Crystal record: TaW3Cu2 (Cmmm)

TaW3Cu2 was modelled from TaW3Ag2 (Cmmm; itself made from W by substitution) by replacing Ag by Cu.

How was it computed?
r2SCAN: meta-GGA DFT (our DFT code), gave the structure
HSE06: hybrid DFT (our DFT code), relaxed for itself
PBEsol: plane-wave DFT (our DFT code), relaxed for itself

Computing times, on virtual CPUs of a shared AMD EPYC server
Method | k-points | One run
r2SCAN (our DFT code) | 14×14×3 | 80 s on 1 CPU
PBEsol (our DFT code) | 14×14×3 | 45 s on 1 CPU
OFR2 (VASP) | 14×14×3 | not given
r2SCAN (our DFT code, second run) | 14×14×3 | 95 s on 2 CPUs
HSE06 (our DFT code) | 11×11×3 | 51 s on 4 CPUs
HISS (our DFT code) | 11×11×3 | 85 s on 4 CPUs
One run is the wall time to compute the 6-atom cell from scratch, at fixed geometry with those k-points, plus any analysis of its bands, orbitals and charges, which differs between methods.

HSE06 tends to make a metal's bands too wide and its moments too large, so a GGA is often nearer to measurement. The density of states is a broadened average over interpolated bands, and can be 20% or more from the value at the Fermi level itself.

Where are the atoms?
{"space_group": "Cmmm (No. 65)", "abc_angstrom": [3.255, 4.274, 12.872], "angles": [90, 90, 90], "sites": [["Cu", "4l", 0, 0.5, 0.166], ["Ta", "2a", 0, 0, 0], ["W", "4k", 0, 0, 0.326], ["W", "2c", 0, 0.5, 0.5]]}

What does the calculation predict?
Formation energy (eV/atom): r2SCAN gives 0.232, HSE06 gives 0.291, PBEsol gives 0.211
Volume per atom (Å³): r2SCAN gives 14.92, HSE06 gives 15.04, PBEsol gives 14.71
Bulk modulus (GPa): r2SCAN gives 233, HSE06 gives 221, PBEsol gives 239
Density of states at E_F (states/eV per atom): r2SCAN gives 0.66, HSE06 gives 0.55, PBEsol gives 0.66
Shear modulus (GPa): r2SCAN gives 81, HSE06 gives 77, PBEsol gives 82
Debye temperature from elasticity (K): r2SCAN gives 306, HSE06 gives 299, PBEsol gives 308

It has no band gap in r2SCAN, and the states at the Fermi level are mainly W d and Ta d. It has none in HSE06 or HISS either.

What is known of its stability?
At 0 K, PBEsol finds no imaginary vibration at the zone centre. In r2SCAN it is unstable against its elements.